Crystal record: AgAu2InBi2 (P-4m2)

This crystal was derived from AgAu2InSb2 (P-4m2; itself made from AuIn2 by substitution) by replacing Sb by Bi.

Method
We optimised the atoms and lattice with plane-wave PBEsol in VASP, keeping the symmetry. We then ran the hybrid HSE06 (VASP) on the result. For comparison we relaxed it with the machine-learned potential SevenNet-0 and r2SCAN (VASP).

Computing times, on virtual CPUs of a shared Intel Xeon server
Method | k-points | One run
PBEsol (VASP) | 8×8×6 | 2.1 min on 1 CPU
r2SCAN (VASP) | 8×8×6 | 3.6 min on 2 CPUs
TM (VASP) | 8×8×6 | 2.3 min on 2 CPUs
HSE06 (VASP) | 8×8×6 | 26 min on 16 CPUs
SevenNet-0 | n/a | under 1 s on 1 CPU
One run is the wall time to compute the 6-atom cell from scratch, at fixed geometry with those k-points, plus any analysis of its bands, orbitals and charges, which differs between methods. HSE06 (VASP) takes its exact exchange from every second k-point along each axis.

PBEsol: This metal's shear constants change too much with the k-mesh or smearing to give. HSE06 tends to make a metal's bands too wide and its moments too large, so a GGA is often nearer to measurement. The density of states is a broadened average over interpolated bands, and can be 20% or more from the value at the Fermi level itself.

Structure
data_AgAu2InBi2
_symmetry_space_group_name_H-M 'P-4m2'
_symmetry_Int_Tables_number 115
_cell_length_a 4.695
_cell_length_b 4.695
_cell_length_c 6.725
_cell_angle_alpha 90
_cell_angle_beta 90
_cell_angle_gamma 90
loop_
_atom_site_label
_atom_site_fract_x
_atom_site_fract_y
_atom_site_fract_z
Ag1 0.5 0.5 0
In1 0 0 0.5
Bi1 0.5 0.5 0.5
Bi2 0 0 0
Au1 0 0.5 0.2509

Properties
Property | Method and value
Formation energy (eV/atom) | PBEsol gives −0.024, SevenNet-0 gives −0.069, r2SCAN gives −0.026
Volume per atom (Å³) | PBEsol gives 24.71, SevenNet-0 gives 26.62, r2SCAN gives 25.40
Bulk modulus (GPa) | SevenNet-0 gives 55
Density of states at E_F (states/eV per atom) | PBEsol gives 0.40, HSE06 gives 0.29, r2SCAN gives 0.37
Highest phonon at Γ (cm⁻¹) | PBEsol gives 128, SevenNet-0 gives 107

It has no band gap in PBEsol. It has none in HSE06 either. Local-orbital WC in the program SIESTA disagrees on the bulk modulus, giving 79 GPa.

Stability
At 0 K, SevenNet-0 finds no imaginary vibration in a supercell of 48 atoms.